Computed properties of Ag3AuSb4Te4 (Cm)

This crystal was modelled from AgSbTe (C2/m) by replacing 25% of the Ag by Au in an ordered pattern.

The DFT code relaxed the cell in PBEsol, with the DFT code's soft PAW datasets, plane waves to 420 eV, Gaussian smearing of 0.1 eV. A copy was also relaxed with the hybrid HSE06 and the machine-learned potential PET-OMat-S.

Computing times, on virtual CPUs of a shared AMD EPYC server
Method | k-points | One run
PBEsol | 6×4×6 | 2.5 min on 1 CPU
r2SCAN | 6×4×6 | 71 s on 2 CPUs
HSE06 | 6×4×6 | 1.9 min on 12 CPUs
PET-OMat-S | n/a | under 1 s on 1 CPU
One run is the wall time to compute the 12-atom cell from scratch, at fixed geometry with those k-points, plus any analysis of its bands, orbitals and charges, which differs between methods.

PBEsol: This metal's shear constants change too much with the k-mesh or smearing to give. HSE06 tends to make a metal's bands too wide and its moments too large, so a GGA is often nearer to measurement. The density of states is a broadened average over interpolated bands, and can be 20% or more from the value at the Fermi level itself.

Property | PBEsol | HSE06 | PET-OMat-S
Formation energy (eV/atom) | −0.002 | −0.058 | −0.044
Volume per atom (Å³) | 26.52 | 29.14 | 29.32
Bulk modulus (GPa) | 41 | n/a | 29
Density of states within 0.4 eV of E_F (states/eV per atom) | 0.31 | 0.14 | n/a

It has no band gap in PBEsol, and the states at the Fermi level are mainly Te p and Sb p. It has none in HSE06 either.

At 0 K, PBEsol finds no imaginary vibration at the zone centre. Its PBEsol energy of mixing from AgSbTe and AuSbTe in the C2/m structure is +4 meV/atom.

The crystal is monoclinic (Cm). Its primitive cell in fractional coordinates:
a, b, c = 4.469, 7.493, 10.4 Å; α, β, γ = 69.82°, 102.41°, 90°
Au 0.0347 0.7804 0.0695
Ag 0.5316 0.2847 0.0631
Ag 0.4663 0.7218 0.9325
Ag 0.9694 0.2083 0.9388
Sb 0.2899 0.5367 0.5799
Sb 0.7914 0.0338 0.5828
Sb 0.2091 0.9679 0.4181
Sb 0.7091 0.4632 0.4183
Te 0.4013 0.1584 0.8027
Te 0.9026 0.6519 0.8051
Te 0.0972 0.3474 0.1943
Te 0.5974 0.8454 0.1948